Relaxed structures: MgY2Al

In MgY2Al, every Y atom was replaced by Sc, Ni or La. Each began in the structure of MgY2Al, and the atoms and the lattice relaxed within its symmetry.

MgY2Al (Fm-3m), relaxed in r2SCAN (VASP):
{"group": "Fm-3m", "cell": {"a": 7.364}, "sites": [["Al", "4b", 0, 0, 0.5], ["Mg", "4a", 0, 0, 0], ["Y", "8c", 0.25, 0.25, 0.25]]}

MgY2Al (Fm-3m), relaxed in PBEsol (Quantum ESPRESSO):
{"group": "Fm-3m", "cell": {"a": 7.28}, "sites": [["Al", "4b", 0, 0, 0.5], ["Mg", "4a", 0, 0, 0], ["Y", "8c", 0.25, 0.25, 0.25]]}

MgY2Al (Fm-3m), relaxed in SG4 (VASP):
{"group": "Fm-3m", "cell": {"a": 7.296}, "sites": [["Al", "4b", 0, 0, 0.5], ["Mg", "4a", 0, 0, 0], ["Y", "8c", 0.25, 0.25, 0.25]]}

MgY2Al (Fm-3m), relaxed in LDA (VASP):
{"group": "Fm-3m", "cell": {"a": 7.207}, "sites": [["Al", "4b", 0, 0, 0.5], ["Mg", "4a", 0, 0, 0], ["Y", "8c", 0.25, 0.25, 0.25]]}

MgSc2Al (Fm-3m), relaxed in r2SCAN (VASP):
{"group": "Fm-3m", "cell": {"a": 6.929}, "sites": [["Al", "4b", 0, 0, 0.5], ["Mg", "4a", 0, 0, 0], ["Sc", "8c", 0.25, 0.25, 0.25]]}

MgSc2Al (Fm-3m), relaxed in SG4 (VASP):
{"group": "Fm-3m", "cell": {"a": 6.886}, "sites": [["Al", "4b", 0, 0, 0.5], ["Mg", "4a", 0, 0, 0], ["Sc", "8c", 0.25, 0.25, 0.25]]}

MgSc2Al (Fm-3m), relaxed in LDA (VASP):
{"group": "Fm-3m", "cell": {"a": 6.792}, "sites": [["Al", "4b", 0, 0, 0.5], ["Mg", "4a", 0, 0, 0], ["Sc", "8c", 0.25, 0.25, 0.25]]}

MgNi2Al (Fm-3m), relaxed in SG4 (VASP):
{"group": "Fm-3m", "cell": {"a": 5.857}, "sites": [["Al", "4b", 0, 0, 0.5], ["Mg", "4a", 0, 0, 0], ["Ni", "8c", 0.25, 0.25, 0.25]]}

MgNi2Al (Fm-3m), relaxed in LDA (VASP):
{"group": "Fm-3m", "cell": {"a": 5.789}, "sites": [["Al", "4b", 0, 0, 0.5], ["Mg", "4a", 0, 0, 0], ["Ni", "8c", 0.25, 0.25, 0.25]]}

MgLa2Al (Fm-3m), relaxed in SG4 (VASP):
{"group": "Fm-3m", "cell": {"a": 7.635}, "sites": [["Al", "4b", 0, 0, 0.5], ["La", "8c", 0.25, 0.25, 0.25], ["Mg", "4a", 0, 0, 0]]}

MgLa2Al (Fm-3m), relaxed in LDA (VASP):
{"group": "Fm-3m", "cell": {"a": 7.549}, "sites": [["Al", "4b", 0, 0, 0.5], ["La", "8c", 0.25, 0.25, 0.25], ["Mg", "4a", 0, 0, 0]]}

MgLa2Al (Fm-3m), held on the lattice of MgY2Al, relaxed in r2SCAN (VASP):
{"group": "Fm-3m", "cell": {"a": 7.364}, "sites": [["Al", "4b", 0, 0, 0.5], ["La", "8c", 0.25, 0.25, 0.25], ["Mg", "4a", 0, 0, 0]]}

MgLa2Al (Fm-3m), held on the lattice of MgY2Al, relaxed in PBEsol (Quantum ESPRESSO):
{"group": "Fm-3m", "cell": {"a": 7.28}, "sites": [["Al", "4b", 0, 0, 0.5], ["La", "8c", 0.25, 0.25, 0.25], ["Mg", "4a", 0, 0, 0]]}

MgLa2Al (Fm-3m), held on the lattice of MgY2Al, relaxed in SG4 (VASP):
{"group": "Fm-3m", "cell": {"a": 7.296}, "sites": [["Al", "4b", 0, 0, 0.5], ["La", "8c", 0.25, 0.25, 0.25], ["Mg", "4a", 0, 0, 0]]}

MgLa2Al (Fm-3m), held on the lattice of MgY2Al, relaxed in LDA (VASP):
{"group": "Fm-3m", "cell": {"a": 7.207}, "sites": [["Al", "4b", 0, 0, 0.5], ["La", "8c", 0.25, 0.25, 0.25], ["Mg", "4a", 0, 0, 0]]}
